Relaxed structures: NiCuSe2S2

Films of NiCuSe2S2 with (110) faces were cut to different thicknesses. Each has the bulk's composition, and bare surfaces. Indices refer to the conventional cell of the ordered crystal (P2/m). The in-plane lattice was held at the bulk's, and all atoms relaxed.

NiCuSe2S2 (P2/m), relaxed in PBEsol (Quantum ESPRESSO):
{"group": "P2/m", "cell": {"a": 4.789, "b": 3.636, "c": 5.73, "beta": 90.62}, "sites": [["Cu", "1a", 0, 0, 0], ["Ni", "1h", 0.5, 0.5, 0.5], ["S", "2n", 0.3311, 0.5, 0.1159], ["Se", "2m", 0.2059, 0, 0.6161]]}

The (110) surface of NiCuSe2S2 (P2/m), 5.8 Å film, relaxed in PBEsol (Quantum ESPRESSO):
12
Lattice="5.7296 -0.0044 0 -0.0474 6.0124 0 0 0 17.0918" pbc="T T F"
Se 3.55 3.13 6.445
S 4.978 5.934 6.656
Ni 2.934 5.262 7.302
Cu 5.518 2.097 7.379
Se 2.188 1.474 7.479
S 0.713 4.613 7.451
S 5.012 1.977 9.641
Se 3.537 5.116 9.612
Cu 0.207 4.492 9.713
Ni 2.79 1.328 9.79
S 0.747 0.656 10.436
Se 2.174 3.46 10.647
